Relaxed structures from a DFT study of interstitial Ru in C (Fd-3m)

They can include metastable forms and reference structures, such as a clean host or a free molecule. Learned potentials proposed many of the starting structures, and made any amorphous part.

A periodic cell (C128Ru), relaxed in HSE06:
129
Lattice="7.1195 -7.1195 0 7.1195 0 7.1195 0 -7.1195 7.1195" pbc="T T T"
C 6.662 -5.763 1.333
C 4.876 -3.993 1.335
C 3.095 -2.223 1.334
C 1.32 -0.443 1.33
C 7.548 -8.453 2.216
C 5.765 -6.631 2.244
C 3.984 -4.877 2.228
C 2.205 -3.11 2.225
C 6.659 -7.561 3.104
C 4.879 -5.784 3.105
C 8.448 -5.782 3.098
C 3.096 -3.995 3.12
C 6.664 -4.01 3.097
C 1.322 -2.22 3.114
C 4.877 -2.228 3.118
C 3.105 -0.444 3.114
C 7.557 -10.233 4.01
C 5.766 -8.456 3.992
C 9.336 -8.454 4.006
C 3.982 -6.671 4.008
C 7.557 -6.685 3.988
C 2.205 -4.892 4.007
C 5.775 -4.944 3.953
C 4.002 -3.12 4.008
C 4.893 -4.112 4.805
C 6.659 -9.341 4.887
C 4.877 -7.572 4.886
C 8.443 -7.561 4.888
C 3.092 -5.815 4.879
C 6.674 -5.813 4.873
C 10.22 -5.763 4.881
C 1.313 -3.991 4.885
C 8.456 -4.009 4.877
C 6.666 -2.26 4.875
C 3.116 -2.21 4.915
C 4.865 -0.394 4.884
C 5.916 -3.361 5.596
C 3.979 -4.957 5.744
C 7.548 -12.003 5.786
C 5.767 -10.227 5.779
C 9.318 -10.24 5.77
C 3.985 -8.458 5.779
C 7.545 -8.454 5.776
C 11.048 -8.279 5.765
C 2.196 -6.688 5.786
C 5.773 -6.696 5.771
C 9.308 -6.634 5.774
C 7.601 -4.943 5.762
C 5.097 -2.927 6.535
C 3.017 -4.126 6.552
C 6.748 -4.119 6.649
C 6.658 -11.111 6.672
C 4.877 -9.342 6.671
C 8.431 -9.329 6.675
C 3.096 -7.574 6.671
C 6.66 -7.571 6.669
C 10.157 -7.466 6.669
C 1.308 -5.793 6.676
C 4.891 -5.82 6.667
C 8.448 -5.786 6.666
C 11.992 -5.753 6.677
C 10.215 -3.993 6.671
C 8.431 -2.229 6.671
C 6.667 -0.393 6.692
C 11.873 -8.82 6.794
C 9.315 -12.04 7.544
C 7.54 -3.123 7.542
C 7.554 -13.774 7.563
C 5.767 -11.994 7.563
C 3.985 -10.227 7.562
C 7.545 -10.222 7.559
C 2.203 -8.458 7.561
C 5.766 -8.457 7.561
C 9.24 -8.353 7.571
C 12.891 -8.272 7.646
C 3.992 -6.693 7.558
C 7.544 -6.675 7.563
C 11.085 -6.612 7.578
C 5.851 -5.001 7.572
C 9.32 -4.878 7.562
Ru 11.072 -10.246 7.819
C 8.437 -11.108 8.44
C 3.113 -5.804 8.446
C 6.644 -2.215 8.443
C 6.654 -9.34 8.455
C 4.88 -7.576 8.456
C 8.386 -7.511 8.452
C 11.99 -7.46 8.517
C 6.699 -5.839 8.456
C 10.204 -5.748 8.463
C 8.433 -3.998 8.454
C 9.962 -9.066 8.604
C 5.11 -4.255 8.598
C 9.334 -13.799 9.337
C 7.556 -12.003 9.329
C 5.767 -10.23 9.341
C 3.986 -8.459 9.345
C 7.557 -4.901 9.35
C 11.152 -12.081 9.37
C 12.938 -10.266 9.372
C 9.277 -10.187 9.361
C 7.526 -8.444 9.353
C 11.078 -8.371 9.385
C 5.773 -6.699 9.356
C 9.311 -6.647 9.352
C 10.239 -11.11 10.215
C 11.989 -9.346 10.226
C 8.436 -5.776 10.243
C 8.409 -9.339 10.259
C 6.647 -7.574 10.252
C 10.204 -7.525 10.271
C 4.885 -5.815 10.263
C 6.692 -4.002 10.261
C 11.114 -13.783 11.12
C 9.339 -12.003 11.099
C 12.893 -12.011 11.133
C 7.552 -10.233 11.112
C 11.107 -10.227 11.116
C 5.749 -8.464 11.142
C 9.311 -8.447 11.139
C 7.538 -6.673 11.134
C 11.999 -11.114 12.011
C 10.214 -9.341 12.011
C 8.418 -7.571 12.027
C 6.66 -5.77 12.021
C 12.886 -13.76 12.906
C 11.104 -11.995 12.898
C 9.326 -10.231 12.897
C 7.521 -8.467 12.921

A periodic cell (C128Ru, charge +2), relaxed in DD-RSH-CAM:
129
Lattice="7.1195 -7.1195 0 7.1195 0 7.1195 0 -7.1195 7.1195" pbc="T T T"
C 1.386 -0.465 1.25
C 6.65 -5.739 1.252
C 4.876 -4.015 1.32
C 3.109 -2.247 1.321
C 5.605 -6.495 2.04
C 0.642 -1.524 2.027
C 3.965 -4.887 2.213
C 2.237 -3.159 2.214
Ru 6.548 -7.721 2.97
C 4.846 -5.762 3.101
C 3.104 -4.021 3.108
C 6.674 -4.02 3.101
C 1.364 -2.278 3.101
C 4.881 -2.242 3.108
C 3.105 -0.447 3.098
C 7.76 -6.489 3.337
C 7.546 -10.26 4.002
C 9.319 -8.461 4.003
C 3.979 -6.692 4.001
C 2.21 -4.91 3.996
C 5.773 -4.919 4.005
C 3.99 -3.129 3.996
C 5.625 -8.61 4.242
C 7.401 -6.82 4.507
C 3.101 -5.796 4.887
C 10.208 -5.812 4.868
C 1.326 -4.021 4.887
C 4.883 -4.017 4.886
C 8.43 -4.036 4.867
C 3.103 -2.236 4.886
C 6.662 -2.242 4.878
C 4.88 -0.46 4.878
C 6.652 -9.412 4.966
C 8.45 -7.662 5.047
C 4.829 -7.583 4.963
C 6.567 -5.787 5.052
C 7.548 -12.028 5.768
C 5.761 -10.286 5.81
C 9.331 -10.247 5.778
C 3.955 -8.484 5.809
C 11.11 -8.464 5.772
C 2.211 -6.69 5.767
C 9.334 -6.699 5.814
C 3.992 -4.907 5.778
C 7.542 -4.905 5.815
C 5.773 -3.128 5.771
C 7.544 -8.532 5.872
C 5.704 -6.692 5.875
C 1.33 -5.792 6.648
C 11.99 -5.796 6.64
C 8.447 -2.252 6.638
C 6.666 -0.456 6.642
C 6.658 -11.141 6.662
C 4.872 -9.372 6.686
C 8.446 -9.382 6.702
C 3.103 -7.581 6.66
C 6.643 -7.597 6.724
C 10.221 -7.578 6.669
C 4.858 -5.795 6.704
C 8.438 -5.804 6.69
C 3.112 -4.009 6.655
C 6.66 -4.02 6.67
C 10.213 -4.029 6.66
C 4.886 -2.235 6.657
C 7.553 -13.804 7.521
C 5.76 -12.003 7.512
C 9.345 -12.015 7.529
C 2.24 -8.483 7.508
C 12.899 -8.456 7.528
C 11.08 -6.679 7.522
C 7.564 -3.161 7.52
C 3.984 -10.257 7.557
C 7.55 -10.244 7.553
C 11.12 -10.238 7.555
C 5.758 -8.482 7.587
C 9.334 -8.468 7.57
C 3.999 -6.688 7.552
C 7.545 -6.695 7.582
C 5.771 -4.905 7.571
C 9.325 -4.915 7.56
C 8.456 -11.093 8.399
C 10.234 -9.347 8.448
C 11.961 -7.545 8.39
C 3.154 -5.785 8.396
C 10.21 -5.797 8.444
C 4.895 -4.006 8.448
C 8.445 -4.032 8.445
C 6.691 -2.277 8.39
C 6.66 -9.365 8.459
C 4.878 -7.582 8.459
C 8.441 -7.582 8.459
C 6.66 -5.8 8.46
C 9.426 -13.797 9.227
C 7.556 -11.943 9.234
C 11.132 -12.017 9.327
C 5.766 -10.253 9.339
C 12.912 -10.251 9.342
C 9.341 -10.23 9.328
C 3.989 -8.474 9.339
C 7.549 -8.471 9.343
C 11.107 -8.447 9.34
C 5.769 -6.691 9.343
C 9.326 -6.688 9.341
C 7.551 -4.913 9.341
C 8.629 -12.747 9.99
C 10.248 -11.115 10.216
C 8.444 -9.357 10.224
C 11.992 -9.366 10.247
C 6.661 -7.581 10.228
C 10.217 -7.575 10.231
C 4.886 -5.797 10.224
C 8.441 -5.8 10.229
C 6.666 -4.024 10.231
C 11.109 -13.809 11.108
C 9.364 -11.998 11.081
C 12.889 -12.032 11.115
C 7.551 -10.252 11.109
C 11.103 -10.257 11.124
C 5.769 -8.471 11.112
C 9.327 -8.471 11.115
C 7.549 -6.69 11.113
C 11.996 -11.152 12.008
C 10.209 -9.367 12.007
C 8.442 -7.58 11.999
C 6.662 -5.8 11.999
C 12.886 -13.807 12.879
C 11.094 -12.037 12.882
C 9.323 -10.267 12.88
C 7.552 -8.473 12.879

A periodic cell (C128Ru, charge +1, net moment 1 μB), relaxed in DD-RSH-CAM:
129
Lattice="7.1195 -7.1195 0 7.1195 0 7.1195 0 -7.1195 7.1195" pbc="T T T"
C 6.651 -5.732 1.237
C 1.382 -0.468 1.245
C 4.878 -4.015 1.319
C 3.106 -2.245 1.321
C 5.639 -6.492 2.02
C 0.61 -1.474 2.041
C 3.969 -4.886 2.215
C 2.231 -3.149 2.217
Ru 6.498 -7.708 3.039
C 4.856 -5.762 3.087
C 3.103 -4.017 3.104
C 6.678 -4.022 3.097
C 1.353 -2.263 3.093
C 4.882 -2.242 3.107
C 3.103 -0.445 3.096
C 7.729 -6.487 3.302
C 7.545 -10.255 4.002
C 9.315 -8.457 4.002
C 3.989 -6.696 3.998
C 2.213 -4.909 3.995
C 5.777 -4.922 4.002
C 3.991 -3.128 3.995
C 5.593 -8.671 4.275
C 7.409 -6.819 4.503
C 3.107 -5.798 4.882
C 10.207 -5.814 4.87
C 1.327 -4.018 4.883
C 4.887 -4.018 4.883
C 8.428 -4.04 4.868
C 3.102 -2.233 4.883
C 6.663 -2.243 4.877
C 4.881 -0.46 4.877
C 6.649 -9.425 4.973
C 4.828 -7.596 4.97
C 8.453 -7.649 5.048
C 6.574 -5.79 5.054
C 7.551 -12.027 5.765
C 5.766 -10.295 5.817
C 9.332 -10.245 5.775
C 3.95 -8.48 5.813
C 11.111 -8.464 5.771
C 2.215 -6.69 5.764
C 9.338 -6.701 5.818
C 3.995 -4.908 5.776
C 7.538 -4.904 5.818
C 5.774 -3.129 5.771
C 7.547 -8.531 5.869
C 5.705 -6.693 5.873
C 1.332 -5.792 6.642
C 11.992 -5.796 6.64
C 8.445 -2.251 6.642
C 6.668 -0.455 6.641
C 6.659 -11.143 6.663
C 4.873 -9.373 6.688
C 8.447 -9.38 6.701
C 3.1 -7.583 6.663
C 6.645 -7.597 6.722
C 10.225 -7.576 6.672
C 4.86 -5.797 6.704
C 8.439 -5.803 6.692
C 3.114 -4.008 6.652
C 6.662 -4.017 6.674
C 10.213 -4.029 6.662
C 4.888 -2.234 6.655
C 7.557 -13.801 7.517
C 5.766 -11.999 7.507
C 9.347 -12.014 7.525
C 2.236 -8.477 7.51
C 12.9 -8.457 7.529
C 11.086 -6.682 7.526
C 7.557 -3.152 7.53
C 3.984 -10.255 7.558
C 7.552 -10.242 7.551
C 11.123 -10.238 7.554
C 5.759 -8.482 7.586
C 9.337 -8.468 7.57
C 3.998 -6.688 7.551
C 7.546 -6.695 7.581
C 5.771 -4.905 7.571
C 9.326 -4.913 7.563
C 8.458 -11.091 8.396
C 10.238 -9.347 8.449
C 11.975 -7.544 8.388
C 3.154 -5.787 8.394
C 10.214 -5.796 8.445
C 4.896 -4.007 8.449
C 8.444 -4.027 8.447
C 6.688 -2.263 8.398
C 6.662 -9.365 8.458
C 4.879 -7.581 8.457
C 8.444 -7.581 8.459
C 6.661 -5.799 8.46
C 9.423 -13.795 9.224
C 7.562 -11.942 9.227
C 11.129 -12.02 9.326
C 5.768 -10.254 9.338
C 9.343 -10.232 9.327
C 12.907 -10.249 9.345
C 3.988 -8.473 9.338
C 7.551 -8.472 9.342
C 11.116 -8.451 9.344
C 5.77 -6.691 9.342
C 9.331 -6.688 9.341
C 7.552 -4.911 9.342
C 8.628 -12.756 9.987
C 10.239 -11.126 10.219
C 8.446 -9.359 10.224
C 6.663 -7.581 10.227
C 10.223 -7.577 10.23
C 4.886 -5.798 10.224
C 8.444 -5.799 10.228
C 6.666 -4.021 10.231
C 11.98 -9.389 10.259
C 11.108 -13.809 11.108
C 9.357 -12.009 11.08
C 12.889 -12.032 11.114
C 7.551 -10.254 11.107
C 11.091 -10.27 11.12
C 5.77 -8.472 11.112
C 9.329 -8.472 11.114
C 7.551 -6.69 11.112
C 11.994 -11.156 12.01
C 10.207 -9.37 12.008
C 8.444 -7.58 11.997
C 6.664 -5.799 11.997
C 12.888 -13.807 12.879
C 11.094 -12.039 12.883
C 9.32 -10.268 12.882
C 7.553 -8.473 12.879

A periodic cell (C128Ru, net moment 2 μB), relaxed in DD-RSH-CAM:
129
Lattice="7.1195 -7.1195 0 7.1195 0 7.1195 0 -7.1195 7.1195" pbc="T T T"
C 6.666 -5.765 1.333
C 4.88 -3.992 1.337
C 3.098 -2.223 1.336
C 1.319 -0.445 1.329
C 7.545 -8.455 2.214
C 5.769 -6.631 2.244
C 3.987 -4.876 2.231
C 2.206 -3.109 2.226
C 6.662 -7.561 3.107
C 4.886 -5.786 3.104
C 8.453 -5.783 3.101
C 3.101 -3.994 3.122
C 6.672 -4.013 3.095
C 1.321 -2.22 3.113
C 4.881 -2.228 3.121
C 3.106 -0.445 3.116
C 5.784 -4.949 3.946
C 7.55 -10.232 4.002
C 5.77 -8.454 3.999
C 9.338 -8.455 4.007
C 3.987 -6.67 4.009
C 7.561 -6.688 3.991
C 2.205 -4.893 4.002
C 4.013 -3.12 4.013
C 4.919 -4.113 4.799
C 6.662 -9.34 4.891
C 4.881 -7.571 4.89
C 8.447 -7.561 4.892
C 3.095 -5.821 4.871
C 6.681 -5.815 4.874
C 10.221 -5.766 4.887
C 1.303 -3.995 4.874
C 8.459 -4.013 4.881
C 6.675 -2.268 4.879
C 3.119 -2.211 4.919
C 4.862 -0.4 4.894
C 5.941 -3.37 5.612
C 3.99 -4.965 5.724
C 7.542 -12.008 5.782
C 5.769 -10.226 5.782
C 9.31 -10.245 5.752
C 3.988 -8.457 5.782
C 7.552 -8.453 5.781
C 11.033 -8.277 5.787
C 2.196 -6.693 5.782
C 5.777 -6.693 5.775
C 9.308 -6.633 5.783
C 7.608 -4.951 5.768
C 2.984 -4.175 6.497
C 5.08 -2.914 6.498
C 6.758 -4.115 6.635
C 6.661 -11.112 6.673
C 4.88 -9.342 6.673
C 8.439 -9.335 6.68
C 3.097 -7.575 6.672
C 6.663 -7.57 6.673
C 10.155 -7.457 6.674
C 1.297 -5.807 6.671
C 4.89 -5.815 6.666
C 8.451 -5.787 6.668
C 11.994 -5.752 6.679
C 10.217 -3.992 6.674
C 8.433 -2.228 6.672
C 6.659 -0.4 6.691
C 11.855 -8.836 6.815
C 9.303 -12.061 7.53
C 7.54 -3.121 7.538
C 7.548 -13.783 7.56
C 5.77 -11.994 7.565
C 3.987 -10.227 7.565
C 7.55 -10.223 7.561
C 2.204 -8.458 7.563
C 5.769 -8.457 7.564
C 9.264 -8.359 7.577
C 12.88 -8.275 7.643
C 3.994 -6.692 7.558
C 7.542 -6.671 7.567
C 11.087 -6.608 7.583
C 5.833 -4.969 7.565
C 9.322 -4.877 7.564
Ru 10.937 -10.283 7.742
C 8.444 -11.111 8.436
C 3.113 -5.806 8.444
C 6.635 -2.212 8.435
C 6.658 -9.34 8.457
C 4.882 -7.575 8.457
C 8.392 -7.516 8.46
C 11.997 -7.456 8.518
C 6.684 -5.822 8.457
C 10.207 -5.745 8.466
C 8.432 -3.994 8.453
C 5.06 -4.182 8.571
C 10.009 -9.046 8.656
C 9.334 -13.8 9.337
C 7.563 -12.005 9.329
C 5.772 -10.231 9.343
C 3.989 -8.459 9.348
C 7.551 -4.894 9.347
C 11.149 -12.067 9.37
C 9.295 -10.194 9.375
C 12.92 -10.249 9.361
C 7.529 -8.445 9.356
C 11.094 -8.361 9.404
C 5.77 -6.693 9.356
C 9.314 -6.644 9.356
C 10.239 -11.113 10.228
C 11.993 -9.337 10.232
C 8.433 -5.774 10.241
C 8.414 -9.34 10.259
C 6.647 -7.573 10.254
C 10.21 -7.518 10.279
C 4.883 -5.809 10.258
C 6.679 -3.997 10.251
C 11.114 -13.784 11.123
C 9.343 -12.006 11.107
C 12.89 -12.009 11.129
C 7.558 -10.237 11.112
C 11.11 -10.224 11.121
C 5.751 -8.469 11.149
C 9.314 -8.446 11.142
C 7.538 -6.673 11.134
C 12.001 -11.113 12.012
C 10.217 -9.341 12.015
C 8.419 -7.573 12.027
C 6.655 -5.771 12.018
C 12.883 -13.763 12.907
C 11.106 -11.994 12.901
C 9.328 -10.231 12.899
C 7.522 -8.47 12.921

A periodic cell (C128Ru, charge -1, net moment 1 μB), relaxed in DD-RSH-CAM:
129
Lattice="7.1195 -7.1195 0 7.1195 0 7.1195 0 -7.1195 7.1195" pbc="T T T"
C 6.663 -5.725 1.228
C 4.882 -4.014 1.318
C 3.1 -2.24 1.324
C 1.371 -0.461 1.255
C 5.678 -6.493 2
C 7.686 -8.544 2.074
C 3.976 -4.886 2.217
C 2.224 -3.138 2.224
Ru 6.418 -7.708 3.112
C 4.876 -5.761 3.072
C 3.104 -4.014 3.101
C 6.692 -4.026 3.091
C 1.341 -2.244 3.089
C 4.882 -2.24 3.105
C 3.092 -0.434 3.094
C 7.708 -6.493 3.277
C 7.545 -10.247 4.004
C 9.304 -8.449 4.003
C 4.005 -6.699 3.994
C 2.218 -4.908 3.994
C 5.795 -4.933 3.998
C 3.993 -3.128 3.994
C 5.552 -8.738 4.31
C 7.427 -6.831 4.496
C 3.116 -5.799 4.877
C 10.195 -5.819 4.866
C 1.328 -4.016 4.879
C 4.897 -4.023 4.877
C 8.424 -4.046 4.867
C 3.1 -2.229 4.878
C 6.666 -2.243 4.876
C 4.88 -0.459 4.876
C 6.643 -9.435 4.979
C 4.827 -7.609 4.976
C 8.442 -7.655 5.057
C 6.591 -5.81 5.06
C 7.553 -12.026 5.763
C 5.772 -10.304 5.823
C 9.334 -10.244 5.773
C 3.945 -8.476 5.818
C 11.11 -8.464 5.77
C 2.219 -6.689 5.762
C 9.333 -6.71 5.819
C 4.003 -4.909 5.771
C 7.533 -4.908 5.821
C 5.777 -3.131 5.77
C 7.553 -8.538 5.873
C 5.708 -6.695 5.873
C 1.335 -5.791 6.637
C 11.992 -5.796 6.64
C 3.12 -4.007 6.645
C 8.442 -2.249 6.647
C 6.67 -0.453 6.642
C 6.657 -11.147 6.665
C 4.872 -9.374 6.69
C 8.445 -9.379 6.701
C 3.094 -7.586 6.669
C 6.647 -7.602 6.724
C 10.226 -7.574 6.672
C 4.866 -5.802 6.702
C 8.441 -5.803 6.694
C 6.666 -4.016 6.677
C 10.213 -4.029 6.663
C 4.892 -2.233 6.653
C 7.561 -13.795 7.516
C 5.774 -11.998 7.504
C 9.353 -12.008 7.516
C 7.558 -10.239 7.545
C 2.226 -8.468 7.52
C 12.902 -8.456 7.529
C 4 -6.685 7.547
C 11.09 -6.686 7.528
C 7.551 -3.144 7.538
C 3.983 -10.253 7.562
C 11.126 -10.238 7.551
C 5.76 -8.482 7.588
C 9.341 -8.47 7.571
C 7.547 -6.696 7.582
C 5.771 -4.905 7.571
C 9.326 -4.912 7.566
C 8.461 -11.076 8.382
C 10.246 -9.344 8.45
C 11.991 -7.536 8.383
C 3.161 -5.787 8.385
C 10.219 -5.795 8.446
C 6.691 -2.25 8.407
C 6.664 -9.365 8.456
C 4.877 -7.581 8.457
C 8.448 -7.581 8.46
C 6.663 -5.798 8.46
C 4.899 -4.007 8.45
C 8.444 -4.021 8.45
C 9.42 -13.767 9.22
C 7.595 -11.927 9.212
C 11.128 -12.02 9.321
C 5.773 -10.255 9.338
C 9.346 -10.23 9.32
C 12.904 -10.243 9.347
C 3.982 -8.467 9.34
C 7.553 -8.472 9.342
C 11.131 -8.453 9.346
C 5.769 -6.69 9.342
C 9.337 -6.689 9.342
C 7.553 -4.907 9.343
C 8.606 -12.749 9.961
C 10.226 -11.139 10.218
C 8.45 -9.358 10.222
C 6.664 -7.581 10.227
C 10.234 -7.578 10.229
C 4.884 -5.797 10.223
C 8.448 -5.798 10.227
C 6.667 -4.016 10.232
C 11.968 -9.412 10.273
C 11.103 -13.808 11.106
C 9.337 -12.021 11.065
C 12.888 -12.032 11.114
C 7.554 -10.255 11.106
C 11.078 -10.285 11.111
C 5.77 -8.471 11.112
C 9.334 -8.473 11.113
C 7.554 -6.69 11.112
C 11.99 -11.162 12.011
C 10.204 -9.375 12.01
C 8.448 -7.58 11.996
C 6.664 -5.799 11.996
C 12.888 -13.807 12.878
C 11.088 -12.044 12.88
C 9.316 -10.27 12.883
C 7.554 -8.471 12.88

A periodic cell (C128Ru, charge -2, net moment 2 μB), relaxed in DD-RSH-CAM:
129
Lattice="7.1195 -7.1195 0 7.1195 0 7.1195 0 -7.1195 7.1195" pbc="T T T"
C 6.665 -5.765 1.336
C 4.879 -3.994 1.337
C 3.096 -2.224 1.336
C 1.318 -0.445 1.33
C 7.54 -8.459 2.211
C 5.764 -6.635 2.241
C 3.986 -4.879 2.231
C 2.205 -3.112 2.226
C 6.659 -7.565 3.105
C 4.884 -5.789 3.105
C 8.449 -5.785 3.103
C 3.101 -3.995 3.125
C 6.668 -4.015 3.1
C 1.32 -2.221 3.113
C 4.88 -2.229 3.122
C 3.105 -0.446 3.116
C 5.779 -4.951 3.948
C 7.552 -10.236 4.004
C 5.767 -8.461 3.993
C 9.339 -8.458 4.009
C 3.983 -6.67 4.013
C 7.558 -6.691 3.99
C 2.207 -4.893 4.006
C 4.014 -3.12 4.018
C 4.92 -4.111 4.808
C 6.662 -9.342 4.889
C 4.879 -7.573 4.889
C 8.445 -7.564 4.893
C 3.099 -5.814 4.88
C 6.678 -5.82 4.874
C 10.218 -5.767 4.886
C 1.313 -3.99 4.882
C 8.455 -4.017 4.883
C 6.671 -2.27 4.882
C 3.124 -2.21 4.925
C 4.858 -0.387 4.876
C 5.947 -3.37 5.605
C 3.985 -4.957 5.742
C 7.548 -12.005 5.784
C 9.326 -10.251 5.769
C 5.769 -10.229 5.781
C 3.985 -8.46 5.78
C 7.553 -8.459 5.782
C 11.042 -8.264 5.77
C 2.196 -6.688 5.786
C 5.774 -6.698 5.776
C 9.309 -6.636 5.784
C 7.607 -4.955 5.77
C 3.019 -4.152 6.548
C 5.112 -2.903 6.505
C 6.753 -4.119 6.631
C 6.663 -11.112 6.674
C 4.879 -9.343 6.672
C 8.447 -9.335 6.681
C 11.897 -8.794 6.75
C 3.096 -7.574 6.673
C 6.662 -7.573 6.673
C 10.157 -7.466 6.67
C 1.307 -5.797 6.679
C 4.89 -5.816 6.668
C 8.449 -5.791 6.667
C 11.993 -5.753 6.678
C 10.215 -3.994 6.673
C 8.431 -2.229 6.672
C 6.673 -0.386 6.692
C 9.32 -12.045 7.537
C 7.535 -3.124 7.535
C 7.556 -13.774 7.558
C 5.769 -11.995 7.565
C 3.986 -10.229 7.564
C 7.555 -10.226 7.564
C 2.203 -8.459 7.562
C 5.768 -8.46 7.564
C 9.261 -8.366 7.584
C 12.888 -8.257 7.621
C 3.991 -6.691 7.56
C 7.538 -6.672 7.568
C 11.087 -6.614 7.579
C 5.828 -4.98 7.572
C 9.32 -4.88 7.564
Ru 11.002 -10.188 7.766
C 8.452 -11.114 8.445
C 8.389 -7.518 8.449
C 3.109 -5.802 8.447
C 6.628 -2.215 8.426
C 6.657 -9.344 8.457
C 4.879 -7.576 8.456
C 11.997 -7.464 8.511
C 6.684 -5.826 8.452
C 10.206 -5.749 8.465
C 8.43 -3.996 8.452
C 5.048 -4.22 8.568
C 9.94 -9.039 8.696
C 9.334 -13.803 9.337
C 7.56 -12.005 9.33
C 5.77 -10.233 9.345
C 3.989 -8.46 9.348
C 7.55 -4.897 9.346
C 11.142 -12.061 9.356
C 12.916 -10.265 9.351
C 9.289 -10.194 9.374
C 7.526 -8.451 9.358
C 11.083 -8.369 9.397
C 5.767 -6.694 9.357
C 9.314 -6.649 9.353
C 10.23 -11.117 10.217
C 11.991 -9.343 10.221
C 8.435 -5.775 10.24
C 6.679 -3.996 10.247
C 8.4 -9.355 10.27
C 6.645 -7.576 10.252
C 10.216 -7.523 10.276
C 4.875 -5.81 10.256
C 11.116 -13.778 11.116
C 9.341 -12.006 11.109
C 12.887 -12.01 11.125
C 7.546 -10.235 11.122
C 11.105 -10.229 11.113
C 5.748 -8.467 11.149
C 9.31 -8.452 11.141
C 7.538 -6.673 11.133
C 11.997 -11.113 12.008
C 10.214 -9.345 12.012
C 8.421 -7.573 12.027
C 6.658 -5.766 12.017
C 12.886 -13.757 12.902
C 11.105 -11.996 12.9
C 9.325 -10.233 12.898
C 7.521 -8.467 12.922

A periodic cell (C128Ru, charge -4), relaxed in DD-RSH-CAM:
129
Lattice="7.1195 -7.1195 0 7.1195 0 7.1195 0 -7.1195 7.1195" pbc="T T T"
C 6.664 -5.764 1.341
C 4.877 -3.993 1.335
C 3.092 -2.225 1.336
C 1.314 -0.445 1.337
C 7.542 -8.453 2.226
C 5.763 -6.626 2.25
C 3.983 -4.878 2.231
C 2.202 -3.111 2.226
C 6.661 -7.562 3.109
C 4.885 -5.782 3.113
C 8.448 -5.787 3.102
C 3.097 -3.993 3.123
C 6.668 -4.015 3.098
C 1.318 -2.217 3.115
C 4.877 -2.23 3.12
C 3.104 -0.446 3.115
C 7.546 -10.235 4.002
C 5.764 -8.461 3.991
C 9.341 -8.461 4.008
C 3.98 -6.666 4.016
C 7.555 -6.689 3.99
C 2.202 -4.894 4.005
C 5.774 -4.941 3.955
C 4.006 -3.119 4.016
C 4.906 -4.092 4.814
C 6.661 -9.343 4.887
C 4.877 -7.571 4.889
C 8.446 -7.565 4.894
C 3.097 -5.808 4.883
C 6.68 -5.819 4.874
C 10.22 -5.774 4.884
C 1.306 -3.989 4.879
C 8.455 -4.026 4.879
C 6.663 -2.287 4.873
C 3.122 -2.214 4.922
C 4.86 -0.395 4.87
C 5.929 -3.366 5.604
C 3.982 -4.94 5.742
C 7.545 -12.008 5.783
C 9.323 -10.252 5.765
C 5.765 -10.229 5.778
C 3.981 -8.459 5.778
C 7.551 -8.461 5.782
C 11.048 -8.298 5.773
C 2.19 -6.688 5.786
C 5.771 -6.695 5.776
C 9.319 -6.644 5.787
C 7.616 -4.975 5.762
C 3.02 -4.134 6.544
C 6.753 -4.119 6.614
C 6.663 -11.112 6.674
C 4.878 -9.344 6.669
C 8.45 -9.336 6.68
C 3.091 -7.574 6.674
C 6.66 -7.574 6.672
C 10.168 -7.483 6.668
C 1.303 -5.8 6.681
C 4.892 -5.807 6.667
C 8.455 -5.8 6.666
C 11.993 -5.757 6.677
C 10.212 -3.997 6.67
C 5.335 -2.867 6.679
C 8.424 -2.234 6.672
C 6.661 -0.382 6.697
C 11.892 -8.806 6.757
C 9.325 -12.037 7.532
C 7.528 -3.123 7.528
C 7.548 -13.775 7.559
C 5.768 -11.998 7.564
C 3.982 -10.231 7.563
C 7.556 -10.228 7.564
C 2.194 -8.459 7.561
C 5.766 -8.46 7.563
C 9.269 -8.368 7.586
C 12.87 -8.225 7.63
C 3.989 -6.686 7.56
C 7.536 -6.677 7.569
C 11.088 -6.614 7.579
C 5.829 -4.978 7.57
C 9.318 -4.883 7.563
Ru 11.013 -10.184 7.765
C 8.46 -11.114 8.442
C 8.391 -7.523 8.448
C 3.109 -5.791 8.446
C 6.683 -5.825 8.447
C 8.434 -3.996 8.449
C 6.61 -2.215 8.399
C 6.656 -9.347 8.457
C 4.876 -7.576 8.453
C 11.998 -7.442 8.518
C 10.203 -5.749 8.464
C 5.05 -4.231 8.581
C 9.944 -9.026 8.7
C 9.333 -13.805 9.335
C 7.556 -12.004 9.329
C 11.137 -12.048 9.344
C 12.915 -10.257 9.343
C 5.769 -10.234 9.343
C 3.986 -8.46 9.346
C 7.546 -4.897 9.342
C 9.315 -10.201 9.351
C 7.527 -8.458 9.357
C 11.078 -8.361 9.394
C 5.765 -6.694 9.358
C 9.31 -6.651 9.352
C 10.233 -11.118 10.204
C 11.993 -9.339 10.211
C 6.643 -7.58 10.248
C 8.431 -5.777 10.238
C 6.676 -3.991 10.239
C 8.396 -9.36 10.268
C 10.213 -7.522 10.275
C 4.878 -5.823 10.262
C 11.124 -13.789 11.119
C 9.347 -12.007 11.11
C 12.885 -12.014 11.117
C 7.538 -10.238 11.117
C 11.103 -10.23 11.106
C 5.749 -8.47 11.144
C 9.301 -8.453 11.138
C 7.532 -6.676 11.132
C 11.993 -11.111 12.002
C 10.211 -9.349 12.007
C 8.414 -7.578 12.027
C 6.652 -5.768 12.013
C 12.883 -13.759 12.9
C 11.104 -11.997 12.896
C 9.32 -10.236 12.895
C 7.504 -8.48 12.925
